Relaxed structures: Hf2TiSSe5

One point defect at a time was put into Hf2TiSSe5: S vacancy; Hf vacancy (next to 3 S and 3 Se). The perfect cell has 36 atoms. Its lattice was held, and the atoms relaxed.

Hf2TiSSe5 (P3m1), relaxed in r2SCAN+D3(BJ)-ATM:
{"group": "P3m1", "cell": {"a": 3.674, "c": 18.399}, "sites": [["Hf", "1b", "1/3", "2/3", 0.3355], ["Hf", "1b", "1/3", "2/3", 0.9912], ["S", "1a", 0, 0, 0.9155], ["Se", "1a", 0, 0, 0.2491], ["Se", "1a", 0, 0, 0.5897], ["Se", "1c", "2/3", "1/3", 0.0788], ["Se", "1c", "2/3", "1/3", 0.422], ["Se", "1c", "2/3", "1/3", 0.7489], ["Ti", "1b", "1/3", "2/3", 0.6693]]}

A neutral S vacancy in Hf2TiSSe5 (P3m1), 36-atom cell, relaxed in r2SCAN+D3(BJ):
{"group": "P3m1", "cell": {"a": 7.336, "c": 18.284}, "sites": [["Hf", "1c", "2/3", "1/3", 0.0088], ["Hf", "1c", "2/3", "1/3", 0.665], ["Hf", "3d", 0.1667, 0.3333, 0.665], ["Hf", "3d", 0.1671, 0.3341, 0.0086], ["S", "3d", 0.002, 0.501, 0.0855], ["Se", "1a", 0, 0, 0.4105], ["Se", "1a", 0, 0, 0.7522], ["Se", "1b", "1/3", "2/3", 0.2499], ["Se", "1b", "1/3", "2/3", 0.578], ["Se", "1b", "1/3", "2/3", 0.9204], ["Se", "3d", 0.3306, 0.1653, 0.2489], ["Se", "3d", 0.3328, 0.1664, 0.9219], ["Se", "3d", 0.3334, 0.1667, 0.5781], ["Se", "3d", 0.5, 0, 0.7524], ["Se", "3d", 0.5009, 0.0018, 0.4097], ["Ti", "1c", "2/3", "1/3", 0.3275], ["Ti", "3d", 0.1671, 0.3341, 0.3305]]}

A neutral S vacancy in Hf2TiSSe5 (P3m1), 36-atom cell, relaxed in rVV10:
{"group": "P3m1", "cell": {"a": 7.416, "c": 18.334}, "sites": [["Hf", "1a", 0, 0, 0.0099], ["Hf", "1a", 0, 0, 0.6654], ["Hf", "3d", 0.0001, 0.5, 0.6654], ["Hf", "3d", 0.5015, 0.003, 0.0083], ["S", "3d", 0.3352, 0.1676, 0.0863], ["Se", "1b", "1/3", "2/3", 0.412], ["Se", "1b", "1/3", "2/3", 0.7542], ["Se", "1c", "2/3", "1/3", 0.2484], ["Se", "1c", "2/3", "1/3", 0.5768], ["Se", "1c", "2/3", "1/3", 0.9188], ["Se", "3d", 0.1666, 0.3331, 0.577], ["Se", "3d", 0.1675, 0.335, 0.9204], ["Se", "3d", 0.1684, 0.3369, 0.2472], ["Se", "3d", 0.331, 0.1655, 0.411], ["Se", "3d", 0.3333, 0.1667, 0.7545], ["Ti", "1a", 0, 0, 0.3257], ["Ti", "3d", 0.5009, 0.0017, 0.3308]]}

A neutral Hf vacancy (next to 3 S and 3 Se) in Hf2TiSSe5 (P3m1), 36-atom cell, relaxed in r2SCAN+D3(BJ) (doubtful: the cell, or its vacuum, may be too small for this result):
35
Lattice="3.6681 -6.3533 0 -7.3361 0 0 0 0 -18.2839" pbc="T T T"
Se -1.594 -5.153 -17.004
Se 2.233 -4.89 -16.876
Se 0.506 -1.947 -16.893
Se -4.573 -2.596 -16.463
Se -2.041 -3.29 -13.643
Se 1.604 -3.299 -13.561
Se -3.879 -0.106 -13.642
Se -0.19 -0.099 -13.632
Hf -2.033 -1.163 -12.058
Hf -3.868 -4.342 -12.023
Hf -0.216 -4.349 -12.007
Hf -5.704 -1.163 -12.022
Se -3.856 -2.216 -10.453
Se -2.04 -5.402 -10.43
Se 1.634 -5.411 -10.449
Se -0.211 -2.217 -10.449
Se -0.021 -6.344 -7.516
Se -5.497 -3.174 -7.513
Se -1.841 -3.168 -7.506
Se -0.007 -0.009 -7.507
Ti -0.015 -4.302 -6.061
Ti -3.736 -4.16 -6.042
Ti -1.749 -1.093 -6.039
Ti -5.505 -1.007 -6.031
Se -1.801 -5.287 -4.584
Se 1.836 -5.282 -4.588
Se -3.658 -2.113 -4.588
Se -0.002 -2.101 -4.579
S -3.453 -6.217 -1.754
S -5.266 -3.033 -1.721
S 0.377 -6.265 -1.471
S -1.578 -2.877 -1.463
Hf -3.367 -4.182 -0.546
Hf -5.311 -0.812 -0.548
Hf 0.168 -4.13 -0.38

A neutral Hf vacancy (next to 3 S and 3 Se) in Hf2TiSSe5 (P3m1), 36-atom cell, relaxed in rVV10 (doubtful: the cell, or its vacuum, may be too small for this result):
35
Lattice="3.708 -6.4225 0 -7.4161 0 0 0 0 -18.3336" pbc="T T T"
Se -1.621 -5.215 -17.007
Se 2.254 -4.958 -16.897
Se 0.5 -1.966 -16.912
Se -4.583 -2.604 -16.488
Se -2.056 -3.322 -13.73
Se -3.916 -0.103 -13.729
Se -0.18 -0.094 -13.714
Se 1.625 -3.333 -13.627
Hf -3.9 -4.385 -12.071
Hf -5.757 -1.169 -12.069
Hf -2.046 -1.171 -12.116
Hf -0.21 -4.393 -12.05
Se 1.659 -5.468 -10.467
Se -3.886 -2.234 -10.47
Se -0.209 -2.236 -10.467
Se -2.055 -5.457 -10.443
Se -0.035 -6.412 -7.566
Se -5.557 -3.206 -7.559
Se -0.009 -0.021 -7.551
Se -1.865 -3.203 -7.542
Ti -0.033 -4.391 -6.085
Ti -3.811 -4.165 -6.056
Ti -1.723 -1.112 -6.043
Ti -5.57 -1.005 -6.031
Se -1.808 -5.35 -4.559
Se 1.852 -5.341 -4.575
Se -3.702 -2.14 -4.568
Se -0.003 -2.118 -4.552
S -3.51 -6.294 -1.765
S -5.336 -3.073 -1.731
S 0.378 -6.341 -1.472
S -1.604 -2.905 -1.461
Hf -5.38 -0.83 -0.55
Hf -3.417 -4.232 -0.547
Hf 0.154 -4.184 -0.363

A neutral Hf vacancy (next to 3 S and 3 Se) in Hf2TiSSe5 (P3m1), 36-atom cell, relaxed in r2SCAN+D3(BJ)-ATM (doubtful: the cell, or its vacuum, may be too small for this result):
35
Lattice="3.6742 -6.3638 0 -7.3483 0 0 0 0 -18.3985" pbc="T T T"
Se -1.588 -5.158 -17.124
Se 2.245 -4.89 -16.992
Se 0.51 -1.945 -17.012
Se -4.586 -2.597 -16.568
Se -2.051 -3.299 -13.713
Se -3.893 -0.109 -13.712
Se -0.198 -0.104 -13.703
Se 1.601 -3.307 -13.637
Hf -3.883 -4.354 -12.097
Hf -0.223 -4.36 -12.081
Hf -5.722 -1.169 -12.095
Hf -2.044 -1.169 -12.13
Se -2.051 -5.415 -10.505
Se 1.629 -5.423 -10.523
Se -3.871 -2.224 -10.527
Se -0.219 -2.225 -10.523
Se -0.021 -6.353 -7.555
Se -5.506 -3.181 -7.552
Se -1.842 -3.172 -7.544
Se -0.006 -0.007 -7.544
Ti -0.013 -4.307 -6.1
Ti -3.752 -4.17 -6.081
Ti -1.749 -1.105 -6.077
Ti -5.509 -1 -6.069
Se -1.803 -5.297 -4.623
Se 1.841 -5.288 -4.626
Se -3.663 -2.116 -4.629
Se -0.001 -2.105 -4.618
S -3.445 -6.22 -1.761
S -5.264 -3.033 -1.721
S 0.383 -6.27 -1.475
S -1.573 -2.882 -1.468
Hf -5.311 -0.809 -0.551
Hf -3.363 -4.187 -0.549
Hf 0.177 -4.133 -0.385
